Tetragonal RuTi3Al4 from first principles

This crystal was derived from RuCu3Al4 (P4/mmm) by replacing Cu by Ti.

Our DFT code relaxed the cell in r2SCAN, with our DFT code's soft PAW datasets, plane waves to 500 eV, Gaussian smearing of 0.1 eV. A copy was also relaxed with the hybrid HSE06 (our DFT code) and PBEsol (our DFT code).

Computing times, on virtual CPUs of a shared AMD EPYC server
Method | k-points | One run
r2SCAN (our DFT code) | 10×10×7 | 47 s on 1 CPU
PBEsol (our DFT code) | 10×10×7 | 48 s on 1 CPU
r2SCAN (our DFT code, second run) | 10×10×7 | 29 s on 1 CPU
TM (VASP) | 10×10×7 | not given
HSE06 (our DFT code) | 8×8×6 | 56 s on 6 CPUs
One run is the wall time to compute the 8-atom cell from scratch, at fixed geometry with those k-points, plus any analysis of its bands, orbitals and charges, which differs between methods.

The cell's proportions changed by 39% as it relaxed. HSE06 tends to make a metal's bands too wide and its moments too large, so a GGA is often nearer to measurement. The density of states is a broadened average over interpolated bands, and can be 20% or more from the value at the Fermi level itself.

Property | Method and value
Formation energy (eV/atom) | r2SCAN gives −0.468, HSE06 gives −0.491, PBEsol gives −0.419
Volume per atom (Å³) | r2SCAN gives 15.37, HSE06 gives 15.32, PBEsol gives 15.14
Bulk modulus (GPa) | r2SCAN gives 140, HSE06 gives 141, PBEsol gives 139
Density of states at E_F (states/eV per atom) | r2SCAN gives 0.81, HSE06 gives 0.44, PBEsol gives 0.91
Shear modulus (GPa) | r2SCAN gives 63, HSE06 gives 75, PBEsol gives 56
Debye temperature from elasticity (K) | r2SCAN gives 486, HSE06 gives 529, PBEsol gives 460

It has no band gap in r2SCAN, and the states at the Fermi level are mainly Ti d. It has none in HSE06 either.

At 0 K, PBEsol finds no imaginary vibration at the zone centre.

data_RuTi3Al4
_symmetry_space_group_name_H-M 'P4/mmm'
_symmetry_Int_Tables_number 123
_cell_length_a 3.964
_cell_length_b 3.964
_cell_length_c 7.821
_cell_angle_alpha 90
_cell_angle_beta 90
_cell_angle_gamma 90
loop_
_atom_site_label
_atom_site_fract_x
_atom_site_fract_y
_atom_site_fract_z
Al1 0 0.5 0.2401
Ti1 0 0 0.5
Ti2 0.5 0.5 0
Ti3 0.5 0.5 0.5
Ru1 0 0 0